Relaxed structures: Sr3Ga2O6

In Sr3Ga2O6, every Sr atom was replaced by Ca, Ba or Hg. Each began in the structure of Sr3Ga2O6, and the atoms and the lattice relaxed within its symmetry.

Sr3Ga2O6 (R-3c), relaxed in HSE06 (VASP):
{"group": "R-3c", "cell": {"a": 9.865, "c": 12.303}, "sites": [["Ga", "12c", 0, 0, 0.1181], ["O", "36f", 0.0241, 0.1901, 0.3893], ["Sr", "18e", 0, 0.3587, 0.25]]}

Ca3Ga2O6 (R-3c), relaxed in PBEsol (VASP):
{"group": "R-3c", "cell": {"a": 9.468, "c": 11.476}, "sites": [["Ca", "18e", 0, 0.3553, 0.25], ["Ga", "12c", 0, 0, 0.1202], ["O", "36f", 0.0322, 0.2011, 0.3909]]}

Ca3Ga2O6 (R-3c), relaxed in r2SCAN (VASP):
{"group": "R-3c", "cell": {"a": 9.509, "c": 11.555}, "sites": [["Ca", "18e", 0, 0.3568, 0.25], ["Ga", "12c", 0, 0, 0.1205], ["O", "36f", 0.0311, 0.1998, 0.3907]]}

Ba3Ga2O6 (R-3c), relaxed in PBEsol (VASP):
{"group": "R-3c", "cell": {"a": 10.219, "c": 12.765}, "sites": [["Ba", "18e", 0, 0.3594, 0.25], ["Ga", "12c", 0, 0, 0.116], ["O", "36f", 0.0204, 0.184, 0.389]]}

Ba3Ga2O6 (R-3c), relaxed in r2SCAN (VASP):
{"group": "R-3c", "cell": {"a": 10.313, "c": 12.887}, "sites": [["Ba", "18e", 0, 0.3594, 0.25], ["Ga", "12c", 0, 0, 0.1169], ["O", "36f", 0.0199, 0.1823, 0.3886]]}

Hg3Ga2O6 (R-3c), unstable to distortion according to a learned potential, relaxed in PBEsol (VASP):
{"group": "R-3c", "cell": {"a": 9.675, "c": 13.907}, "sites": [["Ga", "12c", 0, 0, 0.1015], ["Hg", "18e", 0, 0.3346, 0.25], ["O", "36f", 0.0914, 0.212, 0.4006]]}

Hg3Ga2O6 (R-3c), unstable to distortion according to a learned potential, relaxed in r2SCAN (VASP):
{"group": "R-3c", "cell": {"a": 9.747, "c": 13.828}, "sites": [["Ga", "12c", 0, 0, 0.1033], ["Hg", "18e", 0, 0.3365, 0.25], ["O", "36f", 0.0923, 0.2104, 0.3998]]}

Hg3Ga2O6 (R-3c), held on the lattice of Sr3Ga2O6, relaxed in HSE06 (VASP):
{"group": "R-3c", "cell": {"a": 9.866, "c": 12.305}, "sites": [["Ga", "12c", 0, 0, 0.1128], ["Hg", "18e", 0, 0.3405, 0.25], ["O", "36f", 0.0964, 0.2055, 0.393]]}

Hg3Ga2O6 (R-3c), held on the lattice of Sr3Ga2O6, relaxed in PBEsol (VASP):
{"group": "R-3c", "cell": {"a": 9.81, "c": 12.094}, "sites": [["Ga", "12c", 0, 0, 0.1128], ["Hg", "18e", 0, 0.3381, 0.25], ["O", "36f", 0.0928, 0.208, 0.3947]]}

Hg3Ga2O6 (R-3c), held on the lattice of Sr3Ga2O6, relaxed in r2SCAN (VASP):
{"group": "R-3c", "cell": {"a": 9.872, "c": 12.188}, "sites": [["Ga", "12c", 0, 0, 0.113], ["Hg", "18e", 0, 0.3404, 0.25], ["O", "36f", 0.094, 0.2067, 0.394]]}
